Relaxed structures: PdAu2Al6

Films of PdAu2Al6 with (001) faces were cut to different thicknesses. Each has the bulk's composition, and bare surfaces. Indices refer to the conventional cell of the ordered crystal (Immm). On the cubic axes of the simpler crystal in which Pd and Au aren't told apart, (001) is of the type {110}. The in-plane lattice was held at the bulk's, and all atoms relaxed.

The (001) surface of PdAu2Al6 (Immm), 6.3 Å film, relaxed in r2SCAN:
9
Lattice="5.9774 0 0 0 4.2333 0 0 0 17.2072" pbc="T T F"
Au 0 0 6.568
Al 1.518 2.117 6.569
Al 4.459 2.117 6.569
Al 1.586 0 8.604
Al 4.391 0 8.604
Pd 2.989 2.117 8.604
Au 0 0 10.639
Al 1.518 2.117 10.639
Al 4.459 2.117 10.639

The (001) surface of PdAu2Al6 (Immm), 6.3 Å film, relaxed in PBEsol:
9
Lattice="5.9683 0 0 0 4.2286 0 0 0 17.2072" pbc="T T F"
Au 0 0 6.562
Al 1.517 2.114 6.564
Al 4.451 2.114 6.564
Al 1.577 0 8.604
Al 4.391 0 8.604
Pd 2.984 2.114 8.604
Au 0 0 10.645
Al 1.517 2.114 10.643
Al 4.451 2.114 10.643

The (001) surface of PdAu2Al6 (Immm), 12.6 Å film, relaxed in r2SCAN:
18
Lattice="5.9774 0 0 0 4.2333 0 0 0 23.5266" pbc="T T F"
Au 0 0 6.561
Al 1.462 2.117 6.601
Al 4.515 2.117 6.601
Al 1.567 0 8.625
Al 4.41 0 8.625
Pd 2.989 2.117 8.585
Au 0 0 10.713
Al 1.515 2.117 10.659
Al 4.462 2.117 10.659
Au 2.989 2.117 12.813
Al 1.474 0 12.867
Al 4.504 0 12.867
Pd 0 0 14.942
Al 1.422 2.117 14.902
Al 4.556 2.117 14.902
Al 1.526 0 16.926
Al 4.451 0 16.926
Au 2.989 2.117 16.965

The (001) surface of PdAu2Al6 (Immm), 12.6 Å film, relaxed in PBEsol:
18
Lattice="5.9683 0 0 0 4.2286 0 0 0 23.5266" pbc="T T F"
Au 0 0 6.557
Al 1.467 2.114 6.6
Al 4.501 2.114 6.6
Al 1.563 0 8.625
Al 4.406 0 8.625
Pd 2.984 2.114 8.594
Au 0 0 10.715
Al 1.512 2.114 10.66
Al 4.457 2.114 10.66
Au 2.984 2.114 12.812
Al 1.472 0 12.867
Al 4.496 0 12.867
Pd 0 0 14.932
Al 1.421 2.114 14.902
Al 4.547 2.114 14.902
Al 1.517 0 16.926
Al 4.451 0 16.926
Au 2.984 2.114 16.969

The (001) surface of PdAu2Al6 (Immm), 19.0 Å film, relaxed in r2SCAN:
27
Lattice="5.9774 0 0 0 4.2333 0 0 0 29.8461" pbc="T T F"
Au 0 0 6.542
Al 1.465 2.117 6.561
Al 4.512 2.117 6.561
Al 1.561 0 8.601
Al 4.416 0 8.601
Pd 2.989 2.117 8.563
Al 1.516 2.117 10.646
Al 4.462 2.117 10.646
Au 0 0 10.697
Au 2.989 2.117 12.794
Al 1.47 0 12.853
Al 4.508 0 12.853
Pd 0 0 14.923
Al 1.445 2.117 14.923
Al 4.532 2.117 14.923
Al 1.47 0 16.993
Al 4.508 0 16.993
Au 2.989 2.117 17.052
Au 0 0 19.149
Al 1.516 2.117 19.2
Al 4.462 2.117 19.2
Al 1.561 0 21.245
Al 4.416 0 21.245
Pd 2.989 2.117 21.283
Au 0 0 23.305
Al 1.465 2.117 23.286
Al 4.512 2.117 23.286

The (001) surface of PdAu2Al6 (Immm), 19.0 Å film, relaxed in PBEsol:
27
Lattice="5.9683 0 0 0 4.2286 0 0 0 29.8461" pbc="T T F"
Au 0 0 6.543
Al 1.473 2.114 6.56
Al 4.495 2.114 6.56
Al 1.557 0 8.606
Al 4.412 0 8.606
Pd 2.984 2.114 8.577
Au 0 0 10.702
Al 1.515 2.114 10.651
Al 4.454 2.114 10.651
Au 2.984 2.114 12.799
Al 1.467 0 12.857
Al 4.501 0 12.857
Pd 0 0 14.923
Al 1.443 2.114 14.923
Al 4.526 2.114 14.923
Al 1.467 0 16.989
Al 4.501 0 16.989
Au 2.984 2.114 17.048
Au 0 0 19.144
Al 1.515 2.114 19.195
Al 4.454 2.114 19.195
Al 1.557 0 21.24
Al 4.412 0 21.24
Pd 2.984 2.114 21.27
Au 0 0 23.303
Al 1.473 2.114 23.286
Al 4.495 2.114 23.286
